Relaxed structures: TiPt4Se5Te5

The amount of P in TiPt4Se5Te5 was varied, by putting it in place of one Te atom (site 2 of 5) in cells of 45 and 15 atoms. In each cell the atoms and the lattice relaxed.

TiPt4Se5Te5 (P3m1), spin-polarized, relaxed in rVV10:
{"group": "P3m1", "cell": {"a": 3.945, "c": 27.447}, "sites": [["Pt", "1a", 0, 0, 0.0039], ["Pt", "1a", 0, 0, 0.1961], ["Pt", "1a", 0, 0, 0.4057], ["Pt", "1a", 0, 0, 0.5873], ["Se", "1b", "1/3", "2/3", 0.4536], ["Se", "1b", "1/3", "2/3", 0.8568], ["Se", "1c", "2/3", "1/3", 0.1483], ["Se", "1c", "2/3", "1/3", 0.5396], ["Se", "1c", "2/3", "1/3", 0.9561], ["Te", "1b", "1/3", "2/3", 0.0556], ["Te", "1b", "1/3", "2/3", 0.2487], ["Te", "1b", "1/3", "2/3", 0.6393], ["Te", "1c", "2/3", "1/3", 0.3535], ["Te", "1c", "2/3", "1/3", 0.746], ["Ti", "1a", 0, 0, 0.8093]]}

P substituting for Te (site 2 of 5) in TiPt4Se5Te5 (P3m1), 6.67% P, spin-polarized, relaxed in rVV10:
{"group": "P31m", "cell": {"a": 6.806, "c": 27.339}, "sites": [["P", "1a", 0, 0, 0.3619], ["Pt", "3c", 0, 0.3183, 0.4013], ["Pt", "3c", 0, 0.3334, 0.005], ["Pt", "3c", 0, 0.3335, 0.5851], ["Pt", "3c", 0, 0.335, 0.2], ["Se", "1a", 0, 0, 0.1522], ["Se", "1a", 0, 0, 0.537], ["Se", "1a", 0, 0, 0.9567], ["Se", "2b", "1/3", "2/3", 0.1517], ["Se", "2b", "1/3", "2/3", 0.5369], ["Se", "2b", "1/3", "2/3", 0.9567], ["Se", "3c", 0, 0.6668, 0.857], ["Se", "3c", 0, 0.6687, 0.45], ["Te", "1a", 0, 0, 0.7452], ["Te", "2b", "1/3", "2/3", 0.3504], ["Te", "2b", "1/3", "2/3", 0.7451], ["Te", "3c", 0, 0.6666, 0.0572], ["Te", "3c", 0, 0.6672, 0.6377], ["Te", "3c", 0, 0.6703, 0.253], ["Ti", "3c", 0, 0.3337, 0.8088]]}

P substituting for Te (site 2 of 5) in TiPt4Se5Te5 (P3m1), 20% P, spin-polarized, relaxed in rVV10:
15
Lattice="3.8916 0 0 -1.9458 3.3702 0 0 0 26.9649" pbc="T T T"
Pt 0 0 0.287
Te 0 2.247 1.735
Se 1.946 1.123 4.325
Pt 0 0 5.64
Te 0 2.247 7.136
P 1.946 1.123 9.497
Pt 0 0 10.529
Se 0 2.247 11.844
Se 1.946 1.123 14.224
Pt 0 0 15.556
Te 0 2.247 17.016
Te 1.946 1.123 20.064
Ti 0 0 21.825
Se 0 2.247 23.163
Se 1.946 1.123 25.915
